Relaxed structures: B2SbAs

The amount of Ge in B2SbAs was varied, by putting it in place of one As atom in cells of 40 and 16 atoms. In each cell the atoms and the lattice relaxed.

Ge substituting for As in B2SbAs (P-4m2), 10% Ge, relaxed in PBE (VASP):
{"group": "I-4", "cell": {"a": 11.287, "c": 10.129}, "sites": [["As", "2b", 0, 0, 0.5], ["As", "8g", 0.0994, 0.3003, 0.999], ["As", "8g", 0.1006, 0.2995, 0.4998], ["B", "8g", 0.0495, 0.6502, 0.6141], ["B", "8g", 0.0499, 0.1497, 0.3846], ["B", "8g", 0.0502, 0.1511, 0.8856], ["B", "8g", 0.0503, 0.6502, 0.1149], ["B", "8g", 0.2489, 0.2502, 0.1142], ["Ge", "2a", 0, 0, 0], ["Sb", "2c", 0, 0.5, 0.25], ["Sb", "2d", 0, 0.5, 0.75], ["Sb", "8g", 0.0992, 0.7998, 0.7506], ["Sb", "8g", 0.1009, 0.8008, 0.2495]]}

Ge substituting for As in B2SbAs (P-4m2), 25% Ge, relaxed in PBE (VASP):
{"group": "I-4m2", "cell": {"a": 7.161, "c": 10.075}, "sites": [["As", "2b", 0, 0, 0.5], ["As", "4f", 0, 0.5, 0.0013], ["B", "8i", 0, 0.2498, 0.6153], ["B", "8i", 0, 0.2511, 0.1132], ["Ge", "2a", 0, 0, 0], ["Sb", "8h", 0.2484, 0.2516, 0.25]]}
